Relaxed structures: CoNi

The Co and Ni atoms of CoNi were arranged in different patterns on the sites that they share. All patterns used one cell of 8 atoms, and the atoms and the lattice relaxed.

CoNi (Imma), spin-polarized, relaxed in PBEsol (VASP):
{"group": "Imma", "cell": {"a": 4.901, "b": 6.885, "c": 4.91}, "sites": [["Co", "4b", 0, 0, 0.5], ["Co", "4d", 0.25, 0.25, 0.75], ["Ni", "4a", 0, 0, 0], ["Ni", "4c", 0.25, 0.25, 0.25]]}

CoNi (Fd-3m), spin-polarized, relaxed in PBEsol (VASP):
{"group": "Fd-3m", "origin": 2, "cell": {"a": 6.919}, "sites": [["Co", "16d", 0, 0, 0.5], ["Ni", "16c", 0, 0, 0]]}
